Crystal record: ZrAu3 (I4/mmm)

This crystal was derived from TiAu3 (I4/mmm) by replacing Ti by Zr.

How was it computed?
Structure relaxed by r2SCAN in a DFT program. Relaxed separately: the hybrid HSE06.

Computing times, on virtual CPUs of a shared AMD EPYC server
Method | k-points | One run
r2SCAN | 13×13×13 | 73 s on 1 CPU
r2SCAN+SOC | 13×13×13 | 92 s on 2 CPUs
HSE06 | 11×11×11 | 33 s on 12 CPUs
HISS | 11×11×11 | 38 s on 12 CPUs
One run is the wall time to compute the 4-atom cell from scratch, at fixed geometry with those k-points, plus any analysis of its bands, orbitals and charges, which differs between methods.

A machine-learned potential finds that this structure, once disturbed, distorts and gains at least 49 meV per atom. The plasma energy is the unscreened one, from the bands' slopes on the Fermi surface, which was sampled on a fine grid of its own, and not on the k-mesh. It is not the plasmon's energy, which is shifted by transitions between bands. Among metals that have been measured, Drude fits to optical data mostly come within 10% of such values for simple and noble metals. They are up to about 40% lower for transition metals and their compounds, and lower still for strongly correlated ones. The mean over directions is a root mean square. Spin-orbit coupling can matter with Au: in tests on metals with 5d elements, it lowered the plasma energy by 5% typically and 17% at most. The product ρλ of resistivity and mean free path follows from the Fermi surface alone, which was sampled on a fine grid of its own, and not on the k-mesh. It assumes one mean free path λ for all electrons, and gives neither ρ nor λ by itself. The smaller it is, the less resistivity a thin film's or wire's surfaces add. As a guide to real films it is rough: among metals that have been measured, fits to resistivity against thickness match it for some, and are larger for most, at times tenfold. The mean over directions is a harmonic one, and can be far from the value in any one direction: here the values in the basal plane and along c differ by a factor of up to 1.5. Spin-orbit coupling can matter with Au: in tests on W and Pt, it raised ρλ by 10 to 25%. HSE06 tends to make a metal's bands too wide and its moments too large, so a GGA is often nearer to measurement.

What does the calculation predict?
Property | r2SCAN | HSE06
Formation energy (eV/atom) | −0.495 | −0.466
Volume per atom (Å³) | 18.33 | 18.28
Drude plasma energy (mean over directions), in eV | 5.28 | n/a
Resistivity times mean free path, ρλ (mean over directions), in 10⁻¹⁶ Ω m² | 11.7 | n/a

It has no band gap in r2SCAN. It has none in HSE06 or HISS either.

What has been measured?
A sample of this composition has been made, with a cell that fits Pmmn (Palade et al., 2010).

What is known of its stability?
At 0 K, PBEsol in a DFT program finds no imaginary vibration at the zone centre, though the machine-learned potential MACE-MPA-0 finds it unstable, with imaginary vibration in a supercell of 32 atoms (down to 42i cm⁻¹).

Where are the atoms?
data_ZrAu3
_symmetry_space_group_name_H-M 'I4/mmm'
_symmetry_Int_Tables_number 139
_cell_length_a 4.383
_cell_length_b 4.383
_cell_length_c 7.636
_cell_angle_alpha 90
_cell_angle_beta 90
_cell_angle_gamma 90
loop_
_atom_site_label
_atom_site_fract_x
_atom_site_fract_y
_atom_site_fract_z
Zr1 0 0 0
Au1 0 0 0.5
Au2 0 0.5 0.25